Relaxed structures: Nb3TiO8

In Nb3TiO8, every Ti atom was replaced by V, Mo or Hf. Each began in the structure of Nb3TiO8, and the atoms and the lattice relaxed within its symmetry.

Nb3HfO8 (C222), held on the lattice of Nb3TiO8, relaxed in PBEsol (VASP):
{"group": "C222", "cell": {"a": 5.618, "b": 8.779, "c": 5.621}, "sites": [["Hf", "2b", 0, 0.5, 0], ["Nb", "2d", 0, 0, 0.5], ["Nb", "4k", 0.25, 0.25, 0.7443], ["O", "4g", 0, 0.259, 0], ["O", "4h", 0, 0.2451, 0.5], ["O", "8l", 0.2468, 0.0106, 0.7482]]}
